Relaxed structures: Co3Pt

One point defect at a time was put into Co3Pt: B interstitial; C interstitial. The perfect cell has 24 atoms. Its lattice was held, and the atoms relaxed.

Co3Pt (P63/mmc), spin-polarized, relaxed in PBEsol:
{"group": "P6_3/mmc", "cell": {"a": 5.144, "c": 4.084}, "sites": [["Co", "6h", 0.1582, 0.3164, 0.25], ["Pt", "2d", "1/3", "2/3", 0.75]]}

A neutral B interstitial in Co3Pt (P63/mmc), 24-atom cell, spin-polarized, relaxed in PBEsol:
{"group": "R-3", "cell": {"a": 8.91, "c": 12.253}, "sites": [["B", "3b", 0, 0, 0.5], ["Co", "18f", 0.0002, 0.8403, 0.7496], ["Co", "18f", 0.0005, 0.1592, 0.9173], ["Co", "18f", 0.001, 0.828, 0.4107], ["Pt", "18f", 0.0004, 0.3307, 0.0858]]}

A neutral C interstitial in Co3Pt (P63/mmc), 24-atom cell, spin-polarized, relaxed in PBEsol:
{"group": "R-3", "cell": {"a": 8.91, "c": 12.253}, "sites": [["C", "3b", 0, 0, 0.5], ["Co", "18f", 0.0002, 0.159, 0.0831], ["Co", "18f", 0.0004, 0.84, 0.2497], ["Co", "18f", 0.0006, 0.1693, 0.413], ["Pt", "18f", 0.0016, 0.3315, 0.9157]]}
